Relaxed structures: GaAl3PSbAs2

Biaxial strain was applied to GaAl3PSbAs2 in the (001) plane. Positive strain is tensile. Indices refer to the conventional cell of the ordered crystal (Amm2). The atoms and the rest of the lattice relaxed, so that the only stress is the imposed one.

GaAl3PSbAs2 (Amm2), +1.2% biaxial strain in the (001) plane, relaxed in PBE (ABINIT):
{"group": "Amm2", "cell": {"a": 4.148, "b": 8.31, "c": 11.445}, "sites": [["Al", "2a", 0, 0, 0.0046], ["Al", "4e", 0.5, 0.2333, 0.2522], ["As", "4d", 0, 0.2494, 0.8741], ["Ga", "2a", 0, 0, 0.4912], ["P", "2b", 0.5, 0, 0.1242], ["Sb", "2b", 0.5, 0, 0.6274]]}

GaAl3PSbAs2 (Amm2), +2.4% biaxial strain in the (001) plane, relaxed in PBE (ABINIT):
{"group": "Amm2", "cell": {"a": 4.197, "b": 8.409, "c": 11.313}, "sites": [["Al", "2a", 0, 0, 0.0041], ["Al", "4e", 0.5, 0.233, 0.2522], ["As", "4d", 0, 0.2499, 0.374], ["Ga", "2a", 0, 0, 0.4917], ["P", "2b", 0.5, 0, 0.1239], ["Sb", "2b", 0.5, 0, 0.628]]}

GaAl3PSbAs2 (Amm2), +3.6% biaxial strain in the (001) plane, relaxed in PBE (ABINIT):
{"group": "Amm2", "cell": {"a": 4.246, "b": 8.507, "c": 11.175}, "sites": [["Al", "2a", 0, 0, 0.0035], ["Al", "4e", 0.5, 0.2325, 0.2521], ["As", "4d", 0, 0.2492, 0.3738], ["Ga", "2a", 0, 0, 0.4924], ["P", "2b", 0.5, 0, 0.1235], ["Sb", "2b", 0.5, 0, 0.6288]]}

GaAl3PSbAs2 (Amm2), +3.6% biaxial strain in the (001) plane, other dimensions held, relaxed in PBE (ABINIT):
{"group": "Amm2", "cell": {"a": 4.246, "b": 8.507, "c": 11.576}, "sites": [["Al", "2a", 0, 0, 0.0043], ["Al", "4e", 0.5, 0.2335, 0.252], ["As", "4d", 0, 0.2492, 0.374], ["Ga", "2a", 0, 0, 0.4919], ["P", "2b", 0.5, 0, 0.1246], ["Sb", "2b", 0.5, 0, 0.6273]]}
